Crystal record: AuCu4In2Sn (Pmm2)

This crystal was modelled from AuCu4Sn3 (Pmm2; itself made from SnCu by substitution) by replacing 66.7% of the Sn by In in an ordered pattern.

Method
The geometry is from r2SCAN (our DFT code, 500 eV cutoff) under symmetry constraints. Values from the machine-learned potential PET-OMAD-S follow a separate relaxation.

Computing times, on virtual CPUs of a shared AMD EPYC server
Method | k-points | One run
r2SCAN (our DFT code) | 10×8×6 | 3.1 min on 1 CPU
r2SCAN+SOC (our DFT code) | 10×8×6 | 2.5 min on 4 CPUs
MS-B86bl (VASP) | 10×8×6 | not given
PET-OMAD-S | n/a | under 1 s on 1 CPU
One run is the wall time to compute the 8-atom cell from scratch, at fixed geometry with those k-points, plus any analysis of its bands, orbitals and charges, which differs between methods.

A machine-learned potential finds that this structure, once disturbed, distorts and gains at least 39 meV per atom. The density of states is a broadened average over interpolated bands, and can be 20% or more from the value at the Fermi level itself.

Properties
Property | r2SCAN | PET-OMAD-S
Formation energy (eV/atom) | 0.043 | 0.051
Volume per atom (Å³) | 18.07 | 17.66
Density of states within 0.4 eV of E_F (states/eV per atom) | 0.35 | n/a

It has no band gap in r2SCAN.

Stability
At 0 K, r2SCAN finds no imaginary vibration at the zone centre, though PBEsol in our DFT code finds it unstable against strain. In r2SCAN it is unstable against its elements.

Structure
The crystal is orthorhombic (Pmm2). Its primitive cell in extended XYZ format, in Å:
8
Lattice="4.1808 0 0 0 4.9505 0 0 0 6.9849" pbc="T T T"
Cu 0 3.7 0.02
Cu 0 1.251 0.02
Cu 2.09 3.707 3.468
Cu 2.09 1.243 3.468
Sn 0 2.475 4.62
In 2.09 0 5.891
In 0 0 2.364
Au 2.09 2.475 1.104